Orthorhombic Ag2InGaO4 from first principles

This crystal was modelled from Cu2InGaO4 (Pnnm; itself made from CuInO2 by substitution) by replacing Cu by Ag.

Structure relaxed by r2SCAN in our DFT code. Also run on that structure: the hybrid HSE06 (VASP).

Computing times, on virtual CPUs of a shared AMD EPYC server
Method | k-points | One run
r2SCAN (our DFT code) | 4×2×8 | 73 s on 1 CPU
B1WC (VASP) | 3×1×4 | not given
HSE06 (VASP) | 3×1×4 | not given
One run is the wall time to compute the 16-atom cell from scratch, at fixed geometry with those k-points, plus any analysis of its bands, orbitals and charges, which differs between methods.

For the thermal conductivity, force constants were fitted to randomly displaced supercells, with k-meshes of their own, for the phonons' Boltzmann equation with three-phonon, four-phonon and isotope scattering. The crystal is perfect, ordered and at its 0 K volume, and conduction and scattering by electrons are left out. With r2SCAN or PBEsol, half of about 90 measured crystals came within a fifth and nine in ten within a factor of 2, not counting the softest and most anharmonic, for which no value is given. A random alloy can conduct several times less than an ordered one, and tens of times less if its masses differ widely. A learned potential lacks long-range dipole forces, and is typically 10 to 25% from DFT.

data_Ag2InGaO4
_symmetry_space_group_name_H-M 'Pnnm'
_symmetry_Int_Tables_number 58
_cell_length_a 5.446
_cell_length_b 12.506
_cell_length_c 3.126
_cell_angle_alpha 90
_cell_angle_beta 90
_cell_angle_gamma 90
loop_
_atom_site_label
_atom_site_fract_x
_atom_site_fract_y
_atom_site_fract_z
O1 0.3514 0.5818 0
O2 0.6907 0.0841 0
Ag1 0.6706 0.2515 0
Ga1 0 0 0
In1 0 0.5 0

Band gap (eV): r2SCAN gives 0.90, HSE06 gives 1.85
Formation energy (eV/atom): r2SCAN gives −1.305
Volume per atom (Å³): r2SCAN gives 13.31
Mean lattice thermal conductivity at 300 K (W/(m K)): r2SCAN gives 11.9

In r2SCAN the gap is nearly direct; the valence edge is mainly Ag d and O p. With a new fit of force constants to other supercells, with denser k-meshes, and a denser mesh of phonons, r2SCAN gives a mean lattice thermal conductivity at 300 K of 13.1 W/(m K). PBEsol in our DFT code disagrees on the band gap, giving 0.43 eV.

At 0 K, r2SCAN finds no imaginary vibration at the zone centre.